Computed properties of V6FeGe (Pm-3)

This crystal was derived from V6OsGe (Pm-3) by replacing Os by Fe.

How was it computed?
Structure relaxed by PBE in the program GPAW. Relaxed separately: the machine-learned potential MACE-MPA-0 and AM05 (VASP).

Computing times, on virtual CPUs of a shared server
Method | k-points | One run
PBE (GPAW) | 8×8×8 | 3.2 min on 2 CPUs
AM05 (VASP) | 8×8×8 | not given
revTPSS (VASP) | 8×8×8 | not given
MACE-MPA-0 | n/a | under 1 s on 1 CPU
One run is the wall time to compute the 8-atom cell from scratch, at fixed geometry with those k-points, plus any analysis of its bands, orbitals and charges, which differs between methods.

The density of states is a broadened average over interpolated bands, and can be 20% or more from the value at the Fermi level itself. The properties listed below are for a state with no moment on Fe.

Where are the atoms?
The crystal is cubic, Pm-3 (No. 200), with a = 4.714 Å. Its sites are V 6f (0, 1/2, 0.257); Ge 1a (0, 0, 0); Fe 1b (1/2, 1/2, 1/2).

What does the calculation predict?
Property | Method and value
Formation energy (eV/atom) | PBE gives −0.241, MACE-MPA-0 gives −0.235, AM05 gives −0.287
Volume per atom (Å³) | PBE gives 13.09, MACE-MPA-0 gives 12.72, AM05 gives 12.54
Bulk modulus (GPa) | MACE-MPA-0 gives 159
Density of states at E_F (states/eV per atom) | PBE gives 0.97, AM05 gives 0.92

It has no band gap in PBE, and the states at the Fermi level are mainly V d.

What is known of its stability?
At 0 K, MACE-MPA-0 finds no imaginary vibration in a supercell of 64 atoms.